Cubic Pr3Co6Cd2 from first principles

The starting structure is that of Gd3Ni6Al2 (Im-3m), with Gd replaced by Pr, Ni replaced by Co, and Al replaced by Cd.

VASP relaxed the atoms and the lattice in PBE, with PBE PAW potentials (Co, Cd, Pr_3), a 520 eV cutoff, Gaussian smearing of 0.1 eV and 4×4×4 k-points along the computed cell's own vectors. The spins are collinear and spin–orbit coupling is left out, so no moment has an orbital part. An atom's moment is the part within a sphere round it, so the atoms' moments needn't add up to the cell's. In a test, such moments on V to Ni lay typically 0.2 to 0.4 μB from measured ordered moments. In a test, a search of spin orders like the one below ended with antiparallel spins for three in four known antiferromagnets, and with parallel ones for seven in eight ferromagnets.

Computing times, on virtual CPUs of a shared Intel Xeon server
Method | k-points | Work | Runs | Total CPU time
PBE (VASP) | 4×4×4 | 1 cell of 22 atoms, relaxed | 6 | 19 h
A total includes any relaxation, mostly from another method's geometry, and further runs for band edges, spin states, other properties or references, whose cells and meshes can differ.

The 4f electrons of Pr are frozen in the core, as in Pr³⁺, so no computed moment includes theirs. By Hund's rules the free ion has 3.2 μB, from spin and orbit together, and a crystal's field can lower that. The PBE formation energy is against the pure elements, each relaxed by the same method, and has no fitted corrections. In a test on known compounds, such values lay typically 0.05 eV per atom from measured enthalpies, and over 0.18 in one case of ten.

The crystal is cubic, Im-3m (No. 229), with a = 9.326 Å. These and the sites are of the conventional cell, and the computed one has 22 atoms.

Element | Site | Position | Spin moment in PBE, without the 4f electrons of Pr (μB)
Co | 24h | 0, 0.3454, 0.3454 | 1.04
Cd | 8c | 1/4, 1/4, 1/4 | −0.05
Pr | 12e | 0, 0, 0.2949 | −0.18

Property | Method and value
Net spin moment of the 22-atom cell, without the 4f electrons of Pr | PBE gives 9.80 μB
Formation energy | PBE gives 0.064 eV/atom
Volume | PBE gives 18.43 Å³ per atom

In PBE the state given has parallel spins, and no gap or one of under 0.1 eV. Its spins started with sizes of 2.5 μB on Co. The crystal was first relaxed from a start with parallel spins, and two other patterns of signs were then tried at that geometry. The first state is the one given. The nearest other had antiparallel spins that cancel, and lay 60 meV per atom of Co above it. An order that wasn't tried may lie lower. The relaxation kept the symmetry of the atoms and their starting spins. Any distortions of under 0.02 Å were then averaged out.

As the formation energy is positive, the crystal is unstable against its elements in this method.